TaNbW2S7O (Cm)

This crystal was built from TaNbW2O8 (Cmm2; itself made from NbO2 by substitution) by replacing 87.5% of the O by S in an ordered pattern.

VASP relaxed the cell in r2SCAN, with PBE PAW potentials (O, S, Nb_sv, Ta_pv, W_sv), a 520 eV cutoff, Gaussian smearing of 0.1 eV. A copy was also relaxed with PBEsol (VASP) and the machine-learned potential PET-MAD-S 1.6.

Computing times, on virtual CPUs of a shared server
Method | k-points | One run
r2SCAN (VASP) | 6×6×5 | 3.7 min on 6 CPUs
PBEsol (VASP) | 6×6×5 | 2.9 min on 4 CPUs
PET-MAD-S 1.6 | n/a | under 1 s on 1 CPU
One run is the wall time to compute the 12-atom cell from scratch, at fixed geometry with those k-points, plus any analysis of its bands, orbitals and charges, which differs between methods.

A machine-learned potential finds that this structure, once disturbed, distorts and gains at least 16 meV per atom. The density of states is a broadened average over interpolated bands, and can be 20% or more from the value at the Fermi level itself. The formation energy's elemental references include the S8 molecule.

The crystal is monoclinic (Cm). Its primitive cell in fractional coordinates:
a, b, c = 5.786, 5.786, 6.628 Å; α, β, γ = 90.71°, 89.29°, 87.21°
O 0.2841 0.7159 0.0056
S 0.7836 0.784 0.2393
S 0.7228 0.2772 0.0013
S 0.216 0.2164 0.2393
S 0.2997 0.7003 0.4985
S 0.8029 0.8031 0.7601
S 0.6813 0.3187 0.4963
S 0.1969 0.1971 0.7601
Nb 0.9905 0.0095 0.4659
Ta 0.4883 0.5117 0.7965
W 0.4921 0.5079 0.21
W 0.0419 0.9581 0.027

Method | Formation energy (eV/atom) | Volume per atom (Å³) | Density of states within 0.4 eV of E_F (states/eV per atom)
r2SCAN | −0.967 | 18.47 | 0.31
PBEsol | −0.886 | 18.05 | 0.38
PET-MAD-S 1.6 | n/a | 18.26 | n/a

It has no band gap in r2SCAN, and the states at the Fermi level are mainly W d and S p.

At 0 K, PET-MAD-S 1.6 finds it unstable against strain.